Relaxed structures: Sn3Ge5

Hydrostatic pressure was applied to Sn3Ge5. The atoms and the lattice relaxed at each pressure.

Sn3Ge5 (P3m1), at 0.5 GPa, relaxed in PBE (GPAW):
{"group": "P3m1", "cell": {"a": 4.273, "c": 14.238}, "sites": [["Ge", "1a", 0, 0, 0.407], ["Ge", "1a", 0, 0, 0.5821], ["Ge", "1b", "1/3", "2/3", 0.6345], ["Ge", "1c", "2/3", "1/3", 0.1767], ["Ge", "1c", "2/3", "1/3", 0.354], ["Sn", "1a", 0, 0, 0.1102], ["Sn", "1a", 0, 0, 0.9121], ["Sn", "1b", "1/3", "2/3", 0.8234]]}

Sn3Ge5 (P3m1), at 1 GPa, relaxed in PBE (GPAW):
{"group": "P3m1", "cell": {"a": 4.258, "c": 14.197}, "sites": [["Ge", "1a", 0, 0, 0.407], ["Ge", "1a", 0, 0, 0.5821], ["Ge", "1b", "1/3", "2/3", 0.6344], ["Ge", "1c", "2/3", "1/3", 0.1769], ["Ge", "1c", "2/3", "1/3", 0.3541], ["Sn", "1a", 0, 0, 0.1102], ["Sn", "1a", 0, 0, 0.9122], ["Sn", "1b", "1/3", "2/3", 0.8231]]}

Sn3Ge5 (P3m1), at 2 GPa, relaxed in PBE (GPAW):
{"group": "P3m1", "cell": {"a": 4.231, "c": 14.117}, "sites": [["Ge", "1a", 0, 0, 0.4069], ["Ge", "1a", 0, 0, 0.5822], ["Ge", "1b", "1/3", "2/3", 0.6342], ["Ge", "1c", "2/3", "1/3", 0.1771], ["Ge", "1c", "2/3", "1/3", 0.3542], ["Sn", "1a", 0, 0, 0.1102], ["Sn", "1a", 0, 0, 0.9124], ["Sn", "1b", "1/3", "2/3", 0.8228]]}
